Relaxed structures: Ru2Co2Cu3Al7

Biaxial strain was applied to Ru2Co2Cu3Al7 in the (001) plane. Positive strain is tensile. The atoms and the rest of the lattice relaxed, so that the only stress is the imposed one.

Ru2Co2Cu3Al7 (P4mm), +0.8% biaxial strain in the (001) plane, spin-polarized, relaxed in PBE (VASP):
{"group": "P4mm", "cell": {"a": 2.991, "c": 20.406}, "sites": [["Al", "1a", 0, 0, 0.1426], ["Al", "1a", 0, 0, 0.2774], ["Al", "1a", 0, 0, 0.4248], ["Al", "1a", 0, 0, 0.5725], ["Al", "1a", 0, 0, 0.721], ["Al", "1a", 0, 0, 0.8617], ["Al", "1a", 0, 0, 0.9995], ["Co", "1b", 0.5, 0.5, 0.2152], ["Co", "1b", 0.5, 0.5, 0.9298], ["Cu", "1b", 0.5, 0.5, 0.3526], ["Cu", "1b", 0.5, 0.5, 0.4985], ["Cu", "1b", 0.5, 0.5, 0.6444], ["Ru", "1b", 0.5, 0.5, 0.0717], ["Ru", "1b", 0.5, 0.5, 0.7883]]}

Ru2Co2Cu3Al7 (P4mm), +1.6% biaxial strain in the (001) plane, spin-polarized, relaxed in PBE (VASP):
{"group": "P4mm", "cell": {"a": 3.015, "c": 20.182}, "sites": [["Al", "1a", 0, 0, 0.143], ["Al", "1a", 0, 0, 0.2784], ["Al", "1a", 0, 0, 0.4255], ["Al", "1a", 0, 0, 0.5718], ["Al", "1a", 0, 0, 0.7201], ["Al", "1a", 0, 0, 0.8609], ["Al", "1a", 0, 0, 0.9998], ["Co", "1b", 0.5, 0.5, 0.2167], ["Co", "1b", 0.5, 0.5, 0.9294], ["Cu", "1b", 0.5, 0.5, 0.3536], ["Cu", "1b", 0.5, 0.5, 0.4985], ["Cu", "1b", 0.5, 0.5, 0.6431], ["Ru", "1b", 0.5, 0.5, 0.0722], ["Ru", "1b", 0.5, 0.5, 0.787]]}

Ru2Co2Cu3Al7 (P4mm), +2.4% biaxial strain in the (001) plane, spin-polarized, relaxed in PBE (VASP):
{"group": "P4mm", "cell": {"a": 3.039, "c": 19.98}, "sites": [["Al", "1a", 0, 0, 0.0001], ["Al", "1a", 0, 0, 0.1432], ["Al", "1a", 0, 0, 0.2792], ["Al", "1a", 0, 0, 0.426], ["Al", "1a", 0, 0, 0.5714], ["Al", "1a", 0, 0, 0.7194], ["Al", "1a", 0, 0, 0.8603], ["Co", "1b", 0.5, 0.5, 0.2179], ["Co", "1b", 0.5, 0.5, 0.929], ["Cu", "1b", 0.5, 0.5, 0.3544], ["Cu", "1b", 0.5, 0.5, 0.4986], ["Cu", "1b", 0.5, 0.5, 0.6422], ["Ru", "1b", 0.5, 0.5, 0.0726], ["Ru", "1b", 0.5, 0.5, 0.7858]]}

Ru2Co2Cu3Al7 (P4mm), +2.4% biaxial strain in the (001) plane, other dimensions held, spin-polarized, relaxed in PBE (VASP):
{"group": "P4mm", "cell": {"a": 3.039, "c": 20.606}, "sites": [["Al", "1a", 0, 0, 0.1414], ["Al", "1a", 0, 0, 0.2761], ["Al", "1a", 0, 0, 0.4245], ["Al", "1a", 0, 0, 0.573], ["Al", "1a", 0, 0, 0.7228], ["Al", "1a", 0, 0, 0.8619], ["Al", "1a", 0, 0, 0.9999], ["Co", "1b", 0.5, 0.5, 0.2147], ["Co", "1b", 0.5, 0.5, 0.9299], ["Cu", "1b", 0.5, 0.5, 0.3518], ["Cu", "1b", 0.5, 0.5, 0.4985], ["Cu", "1b", 0.5, 0.5, 0.6453], ["Ru", "1b", 0.5, 0.5, 0.0714], ["Ru", "1b", 0.5, 0.5, 0.7889]]}
